Relaxed structures: GeSi6C

A uniaxial stress strained GeSi6C along [001]. Positive strain is tensile. Indices refer to the conventional cell of the ordered crystal (Amm2). The atoms and the rest of the lattice relaxed, so that the only stress is the imposed one.

GeSi6C (Amm2), relaxed in r2SCAN (VASP):
{"group": "Amm2", "cell": {"a": 3.667, "b": 7.397, "c": 10.43}, "sites": [["C", "2b", 0.5, 0, 0.7481], ["Ge", "2b", 0.5, 0, 0.2445], ["Si", "2a", 0, 0, 0.3767], ["Si", "2a", 0, 0, 0.8554], ["Si", "4d", 0, 0.2485, 0.5013], ["Si", "4e", 0.5, 0.2185, 0.6364]]}

GeSi6C (Amm2), relaxed in PBEsol (GPAW):
{"group": "Amm2", "cell": {"a": 3.657, "b": 7.416, "c": 10.403}, "sites": [["C", "2b", 0.5, 0, 0.7494], ["Ge", "2b", 0.5, 0, 0.2427], ["Si", "2a", 0, 0, 0.3778], ["Si", "2a", 0, 0, 0.8536], ["Si", "4d", 0, 0.2497, 0.0012], ["Si", "4e", 0.5, 0.2163, 0.6371]]}

GeSi6C (Amm2), -1.5% uniaxial strain along [001], relaxed in r2SCAN (VASP):
{"group": "Amm2", "cell": {"a": 3.682, "b": 7.428, "c": 10.273}, "sites": [["C", "2b", 0.5, 0, 0.7489], ["Ge", "2b", 0.5, 0, 0.2434], ["Si", "2a", 0, 0, 0.376], ["Si", "2a", 0, 0, 0.8559], ["Si", "4d", 0, 0.2482, 0.5014], ["Si", "4e", 0.5, 0.2176, 0.6365]]}

GeSi6C (Amm2), -1.5% uniaxial strain along [001], relaxed in PBEsol (GPAW):
{"group": "Amm2", "cell": {"a": 3.678, "b": 7.447, "c": 10.248}, "sites": [["C", "2b", 0.5, 0, 0.7504], ["Ge", "2b", 0.5, 0, 0.2415], ["Si", "2a", 0, 0, 0.3769], ["Si", "2a", 0, 0, 0.854], ["Si", "4d", 0, 0.25, 0.5014], ["Si", "4e", 0.5, 0.2151, 0.6372]]}

GeSi6C (Amm2), -0.75% uniaxial strain along [001], relaxed in r2SCAN (VASP):
{"group": "Amm2", "cell": {"a": 3.674, "b": 7.412, "c": 10.351}, "sites": [["C", "2b", 0.5, 0, 0.7485], ["Ge", "2b", 0.5, 0, 0.2439], ["Si", "2a", 0, 0, 0.3764], ["Si", "2a", 0, 0, 0.8557], ["Si", "4d", 0, 0.2483, 0.5013], ["Si", "4e", 0.5, 0.218, 0.6365]]}

GeSi6C (Amm2), -0.75% uniaxial strain along [001], relaxed in PBEsol (GPAW):
{"group": "Amm2", "cell": {"a": 3.667, "b": 7.431, "c": 10.326}, "sites": [["C", "2b", 0.5, 0, 0.7499], ["Ge", "2b", 0.5, 0, 0.2421], ["Si", "2a", 0, 0, 0.3774], ["Si", "2a", 0, 0, 0.8538], ["Si", "4d", 0, 0.2499, 0.0013], ["Si", "4e", 0.5, 0.2157, 0.6371]]}

GeSi6C (Amm2), +0.75% uniaxial strain along [001], relaxed in r2SCAN (VASP):
{"group": "Amm2", "cell": {"a": 3.66, "b": 7.383, "c": 10.508}, "sites": [["C", "2b", 0.5, 0, 0.7477], ["Ge", "2b", 0.5, 0, 0.245], ["Si", "2a", 0, 0, 0.3771], ["Si", "2a", 0, 0, 0.8551], ["Si", "4d", 0, 0.2488, 0.5012], ["Si", "4e", 0.5, 0.2189, 0.6363]]}

GeSi6C (Amm2), +0.75% uniaxial strain along [001], relaxed in PBEsol (GPAW):
{"group": "Amm2", "cell": {"a": 3.647, "b": 7.402, "c": 10.482}, "sites": [["C", "2b", 0.5, 0, 0.7491], ["Ge", "2b", 0.5, 0, 0.2431], ["Si", "2a", 0, 0, 0.3782], ["Si", "2a", 0, 0, 0.8534], ["Si", "4d", 0, 0.2496, 0.0011], ["Si", "4e", 0.5, 0.2167, 0.637]]}

GeSi6C (Amm2), +1.5% uniaxial strain along [001], relaxed in r2SCAN (VASP):
{"group": "Amm2", "cell": {"a": 3.653, "b": 7.369, "c": 10.586}, "sites": [["C", "2b", 0.5, 0, 0.7473], ["Ge", "2b", 0.5, 0, 0.2455], ["Si", "2a", 0, 0, 0.3775], ["Si", "2a", 0, 0, 0.8547], ["Si", "4d", 0, 0.249, 0.5012], ["Si", "4e", 0.5, 0.2193, 0.6363]]}

GeSi6C (Amm2), +1.5% uniaxial strain along [001], relaxed in PBEsol (GPAW):
{"group": "Amm2", "cell": {"a": 3.637, "b": 7.388, "c": 10.56}, "sites": [["C", "2b", 0.5, 0, 0.7487], ["Ge", "2b", 0.5, 0, 0.2435], ["Si", "2a", 0, 0, 0.3786], ["Si", "2a", 0, 0, 0.8532], ["Si", "4d", 0, 0.2494, 0.001], ["Si", "4e", 0.5, 0.2171, 0.637]]}

GeSi6C (Amm2), +1.5% uniaxial strain along [001], other dimensions held, relaxed in r2SCAN (VASP):
{"group": "Amm2", "cell": {"a": 3.667, "b": 7.397, "c": 10.586}, "sites": [["C", "2b", 0.5, 0, 0.7472], ["Ge", "2b", 0.5, 0, 0.2456], ["Si", "2a", 0, 0, 0.3774], ["Si", "2a", 0, 0, 0.855], ["Si", "4d", 0, 0.2486, 0.5012], ["Si", "4e", 0.5, 0.2193, 0.6362]]}

GeSi6C (Amm2), +1.5% uniaxial strain along [001], other dimensions held, relaxed in PBEsol (GPAW):
{"group": "Amm2", "cell": {"a": 3.657, "b": 7.415, "c": 10.56}, "sites": [["C", "2b", 0.5, 0, 0.7485], ["Ge", "2b", 0.5, 0, 0.2438], ["Si", "2a", 0, 0, 0.3784], ["Si", "2a", 0, 0, 0.8534], ["Si", "4d", 0, 0.2499, 0.0011], ["Si", "4e", 0.5, 0.2171, 0.6369]]}
